Relaxed structures: FeC2N2S2

In FeC2N2S2, every S atom was replaced by O, Se or Te. Each began in the structure of FeC2N2S2, and the atoms and the lattice relaxed within its symmetry.

FeC2N2S2 (C2/m), spin-polarized, relaxed in LDA (SIESTA) (doubtful):
{"group": "C2/m", "cell": {"a": 10.141, "b": 3.378, "c": 5.525, "beta": 99.76}, "sites": [["C", "4i", 0.2499, 0, 0.7816], ["Fe", "2a", 0, 0, 0], ["N", "4i", 0.1426, 0, 0.8443], ["S", "4i", 0.0885, 0.5, 0.2544]]}

FeC2N2Te2 (C2/m), relaxed in LDA (SIESTA):
{"group": "C2/m", "cell": {"a": 10.844, "b": 3.791, "c": 6.0, "beta": 103.34}, "sites": [["C", "4i", 0.2229, 0, 0.7851], ["Fe", "2a", 0, 0, 0], ["N", "4i", 0.1322, 0, 0.8678], ["Te", "4i", 0.0961, 0.5, 0.2726]]}

FeC2N2Se2 (C2/m), held on the lattice of FeC2N2S2, relaxed in rev-vdW-DF2 (VASP) (doubtful):
{"group": "C2/m", "cell": {"a": 10.484, "b": 3.616, "c": 6.07, "beta": 101.39}, "sites": [["C", "4i", 0.2381, 0, 0.7905], ["Fe", "2a", 0, 0, 0], ["N", "4i", 0.14, 0, 0.8566], ["Se", "4i", 0.0927, 0.5, 0.2551]]}
